Monoclinic Ag2CrTa6O18 from first principles

The starting structure is that of Tl2TiNb6O18 (C2), with Ti replaced by Cr, Tl replaced by Ag, and Nb replaced by Ta.

VASP relaxed the atoms and the lattice in PBE+U, with PBE PAW potentials (O, Cr_pv, Ag, Ta_pv), a 520 eV cutoff, Gaussian smearing of 0.05 eV, U = 3.7 eV on Cr d and 4×4×3 k-points along the computed cell's own vectors. r2SCAN was run once at that geometry, with no U, from the same starting spins. Its potential for Cr has the 3p shell in the core. The spins are collinear and spin–orbit coupling is left out, so no moment has an orbital part. An atom's moment is the part within a sphere round it, so the atoms' moments needn't add up to the cell's. In a test, such moments on V to Ni lay typically 0.2 to 0.4 μB from measured ordered moments.

Computing times, on virtual CPUs of a shared server
Method | k-points | Work | Runs | Total CPU time
PBE+U (VASP) | 4×4×3 | 1 cell of 27 atoms, relaxed | 15 | 16 h
r2SCAN (VASP) | 4×4×3 | 1 cell of 27 atoms, fixed geometry | 1 | 3 h
A total includes any relaxation, mostly from another method's geometry, and further runs for band edges, spin states, other properties or references, whose cells and meshes can differ.

The atoms moved far, or the cell changed much in shape, as it relaxed. So its bonds may not be those of the starting structure. The relaxed crystal lies within 0.1 Å of the higher symmetry P-3m1. In a test of crystals so near a higher symmetry, about one in twenty had stopped over 1 meV per atom short of its minimum. The PBE+U formation energy is against the pure elements, each relaxed by the same method but with no U on Cr. It includes the fitted corrections of Wang et al. (2021) that the Materials Project uses: −0.687 eV for each O and −1.999 eV for each Cr. In a test on known compounds, such values lay typically 0.05 eV per atom from measured enthalpies, and over 0.18 in one case of ten. It doesn't show whether the crystal is stable against other compounds.

Net spin moment of the 27-atom cell: PBE+U gives 2.00 μB, r2SCAN gives 1.99 μB
Formation energy: PBE+U gives −2.815 eV/atom
Volume: PBE+U gives 15.34 Å³ per atom

In PBE+U the state given has parallel spins, and a gap at the computed k-points. Its spins started with sizes of 4 μB on Cr. The crystal was relaxed from a start with parallel spins. No other order was tried, so the true one is left open. While the symmetry was kept, the lowest of these states had partly filled d levels and no gap. So it was relaxed again with no symmetry, which lets the d orbitals fill otherwise. That lowered it by 11 meV per atom, and gave the structure and values here. The orders weren't compared again. Any distortions of under 0.02 Å were then averaged out. The crystal started in the space group C2 and ended in C2/m. That change may belong to this one state at 0 K, and need not be seen in a sample.

The crystal is monoclinic, C2/m (No. 12), with a = 13.142 Å, b = 7.584 Å, c = 8.310 Å, β = 90.3°. These and the sites are of the conventional cell, and the computed one has 27 atoms.

Element | Site | Position | Spin moment in PBE+U (μB) | Spin moment in r2SCAN (μB)
O | 8j | 0.2239, 0.1746, 0.3370 | 0.00 | 0.00
O | 4i | 0.0488, 0, 0.3345 | 0.00 | −0.01
O | 8j | 0.0583, 0.3238, 0.1349 | −0.03 | −0.03
O | 4i | 0.3796, 0, 0.1361 | −0.01 | 0.00
O | 8j | 0.0728, 0.2832, 0.5990 | 0.00 | 0.00
O | 4i | 0.3569, 0, 0.6019 | −0.01 | −0.01
Cr | 2b | 0, 1/2, 0 | 2.05 | 1.99
Ag | 4i | 0.1676, 0, 0.6783 | 0.00 | 0.00
Ta | 8j | 0.0831, 0.2495, 0.3428 | 0.01 | 0.02
Ta | 4i | 0.3328, 0, 0.3419 | 0.01 | 0.02